Relaxed structures: AgCl

One point defect at a time was put into strained AgCl: Cl vacancy; Ag interstitial. The perfect cell has 32 atoms. Its lattice was held, and the atoms relaxed.

AgCl (Immm), under +3% of biaxial strain in the (110) plane, relaxed in PBE (GPAW):
{"group": "Immm", "cell": {"a": 3.798, "b": 4.083, "c": 5.774}, "sites": [["Ag", "2a", 0, 0, 0], ["Cl", "2c", 0, 0, 0.5]]}

A neutral Cl vacancy in AgCl (Immm), under +3% of biaxial strain in the (110) plane, 32-atom cell, relaxed in PBE (GPAW):
{"group": "Fmmm", "cell": {"a": 11.548, "b": 15.193, "c": 16.331}, "sites": [["Ag", "8d", 0.25, 0, 0.25], ["Ag", "8e", 0.25, 0.25, 0], ["Ag", "8f", 0.25, 0.25, 0.25], ["Ag", "8g", 0.1836, 0, 0], ["Ag", "16m", 0, 0.0943, 0.0913], ["Ag", "16m", 0, 0.1225, 0.3725], ["Cl", "4b", 0, 0, 0.5], ["Cl", "8c", 0, 0.25, 0.25], ["Cl", "8h", 0, 0.239, 0], ["Cl", "8i", 0, 0, 0.2307], ["Cl", "32p", 0.2433, 0.1228, 0.3776]]}

A neutral Ag interstitial in AgCl (Immm), under +3% of biaxial strain in the (110) plane, 32-atom cell, relaxed in PBE (GPAW):
{"group": "Fmm2", "cell": {"a": 15.193, "b": 16.331, "c": 11.548}, "sites": [["Ag", "4a", 0, 0, 0.7618], ["Ag", "8c", 0, 0.1269, 0.1291], ["Ag", "8c", 0, 0.1335, 0.6025], ["Ag", "8d", 0.1294, 0, 0.3736], ["Ag", "8d", 0.1535, 0, 0.9079], ["Ag", "16e", 0.1221, 0.2499, 0.3709], ["Ag", "16e", 0.2478, 0.127, 0.1226], ["Cl", "8c", 0, 0.1234, 0.368], ["Cl", "8c", 0, 0.1305, 0.8934], ["Cl", "8d", 0.1241, 0, 0.1366], ["Cl", "8d", 0.134, 0, 0.6088], ["Cl", "16e", 0.1263, 0.2482, 0.6246], ["Cl", "16e", 0.2498, 0.1317, 0.3689]]}
